CdHgBe3Se5 (Imm2)

This crystal was derived from CdHgZn3Se5 (Imm2; itself made from CdZn4Se5 by substitution) by replacing Zn by Be.

The geometry is from PBE (420 eV cutoff) under symmetry constraints. Values from the machine-learned potential PET-MAD-S 1.6 follow a separate relaxation.

Computing times, on virtual CPUs of a shared Intel Xeon (Granite Rapids) server
Method | k-points | One run
PBE | 7×7×7 | 4.2 min on 1 CPU
PET-MAD-S 1.6 | n/a | under 1 s on 1 CPU
One run is the wall time to compute the 10-atom cell from scratch, at fixed geometry with those k-points, plus any analysis of its bands, orbitals and charges, which differs between methods.

Spin-orbit coupling is left out of the properties listed below, though the crystal holds Hg.

The crystal is orthorhombic (Imm2). Its primitive cell in fractional coordinates:
a, b, c = 14.798, 14.798, 14.798 Å; α, β, γ = 164.96°, 164.96°, 21.33°
Be 0.9006 0.9006 0
Be 0.6923 0.6923 0
Be 0.1068 0.1068 0
Se 0.7332 0.2332 0.5
Se 0.1495 0.6495 0.5
Se 0.5656 0.0656 0.5
Se 0.9422 0.4422 0.5
Se 0.3595 0.8595 0.5
Cd 0.5039 0.5039 0
Hg 0.2963 0.2963 0

Be has 4 Se at 2.27 to 2.30 Å; Cd has 4 Se at 2.64 Å; Hg has 4 Se at 2.67 Å.

At 0 K, PET-MAD-S 1.6 finds no imaginary vibration at the zone centre.

Property | PBE | PET-MAD-S 1.6
Band gap (eV) | 1.16 | n/a
Formation energy (eV/atom) | −0.570 | −0.705
Volume per atom (Å³) | 21.82 | 21.45
Bulk modulus (GPa) | n/a | 63
Harmonic-mean electron mass (m_e) | 0.136 | n/a
Harmonic-mean hole mass (m_e) | 0.29 | n/a

In PBE the gap is direct; the valence edge is mainly Se p.